Crystal record: Tm4Ni13C4 (Cmmm)

The starting structure is Materials Project mp-1191950.

VASP relaxed the atoms and the lattice in PBE, with PBE PAW potentials (C, Ni_pv, Tm_3), a 520 eV cutoff, Gaussian smearing of 0.1 eV and 3×3×7 k-points along the computed cell's own vectors. The spins are collinear and spin–orbit coupling is left out, so no moment has an orbital part. An atom's moment is the part within a sphere round it, so the atoms' moments needn't add up to the cell's.

Computing times, on virtual CPUs of a shared Intel Xeon server
Method | k-points | Work | Runs | Total CPU time
PBE (VASP) | 3×3×7 | 1 cell of 21 atoms, relaxed | 4 | 3.3 h
A total includes any relaxation, mostly from another method's geometry, and further runs for band edges, spin states, other properties or references, whose cells and meshes can differ.

The 4f electrons of Tm are frozen in the core, as in Tm³⁺, so no computed moment includes theirs. By Hund's rules the free ion has 7 μB, from spin and orbit together, and a crystal's field can lower that. The PBE formation energy is against the pure elements, each relaxed by the same method, and has no fitted corrections. In a test on known compounds, such values lay typically 0.05 eV per atom from measured enthalpies, and over 0.18 in one case of ten. It doesn't show whether the crystal is stable against other compounds.

The crystal is orthorhombic, Cmmm (No. 65), with a = 11.659 Å, b = 11.928 Å, c = 3.825 Å. These and the sites are of the conventional cell, and the computed one has 21 atoms.

Element | Site | Position | Spin moment in PBE, without the 4f electrons of Tm (μB)
C | 4i | 0, 0.4429, 0 | 0.00
C | 4e | 1/4, 1/4, 0 | 0.00
Ni | 4f | 1/4, 1/4, 1/2 | 0.00
Ni | 2a | 0, 0, 0 | 0.00
Ni | 8p | 0.1072, 0.3229, 0 | 0.00
Ni | 8p | 0.1830, 0.1081, 0 | 0.00
Ni | 4h | 0.1229, 0, 1/2 | 0.00
Tm | 4j | 0, 0.1874, 1/2 | 0.00
Tm | 4h | 0.3481, 0, 1/2 | 0.00

Property | Method and value
Net spin moment of the 21-atom cell, without the 4f electrons of Tm | PBE gives 0.00 μB
Formation energy | PBE gives −0.361 eV/atom
Volume | PBE gives 12.66 Å³ per atom

In PBE the state given has no atom with a moment of 0.1 μB or more, and no gap or one of under 0.1 eV. Its spins started with sizes of 1.5 μB on Ni. The crystal was first relaxed from a start with parallel spins, and two other patterns of signs were then tried at that geometry. Both ended with much the same moments as the first. An order that wasn't tried may lie lower. The relaxation kept the symmetry of the atoms and their starting spins. Any distortions of under 0.02 Å were then averaged out.